Trigonal GeZn5O6 from first principles

This crystal was built from CdZn5O6 (P3m1; itself made from ZnO by substitution) by replacing Cd by Ge.

Method
VASP relaxed the cell in PBE, with PBE PAW potentials (O, Zn, Ge_d), a 520 eV cutoff, Gaussian smearing of 0.02 eV. That geometry also served for the hybrid HSE06@PBE (GPAW). A copy was also relaxed with the machine-learned potential SevenNet-0.

Computing times, on virtual CPUs of a shared server
Method | k-points | One run
PBE (VASP) | 9×9×2 | not given
HSE06@PBE (GPAW) | 5×5×1 | 2.8 min on 4 CPUs
SevenNet-0 | n/a | under 1 s on 1 CPU
One run is the wall time to compute the 12-atom cell from scratch, at fixed geometry with those k-points, plus any analysis of its bands, orbitals and charges, which differs between methods.

A machine-learned potential finds that this structure, once disturbed, distorts and gains at least 43 meV per atom. The HSE06@PBE k-mesh misses a band edge, which was reached by a step of 0.44 eV along the PBE bands.

Structure
Trigonal, P3m1 (No. 156), with a = 3.304 Å, c = 16.557 Å
O 1b (1/3, 2/3, 0.7028), 1a (0, 0, 0.8612), 1b (1/3, 2/3, 0.3852), 1a (0, 0, 0.5440), 1b (1/3, 2/3, 0.0193), 1a (0, 0, 0.2263)
Zn 1b (1/3, 2/3, 0.8260), 1a (0, 0, 0.9842), 1b (1/3, 2/3, 0.5086), 1a (0, 0, 0.6672), 1a (0, 0, 0.3500)
Ge 1b (1/3, 2/3, 0.1646)

Stability
At 0 K, SevenNet-0 finds it unstable, with imaginary vibration at the zone centre (down to 28i cm⁻¹).

Properties
Band gap (eV): PBE gives 0.37, HSE06@PBE gives 1.31
Formation energy (eV/atom): PBE gives −1.294, SevenNet-0 gives −1.346
Volume per atom (Å³): PBE gives 13.05, SevenNet-0 gives 12.99
Harmonic-mean electron mass (m_e): PBE gives 0.201
Harmonic-mean hole mass (m_e): PBE gives 3.00

In PBE the gap is indirect; the valence edge is mainly O p and Ge s; the conduction edge is mainly Zn s and O s.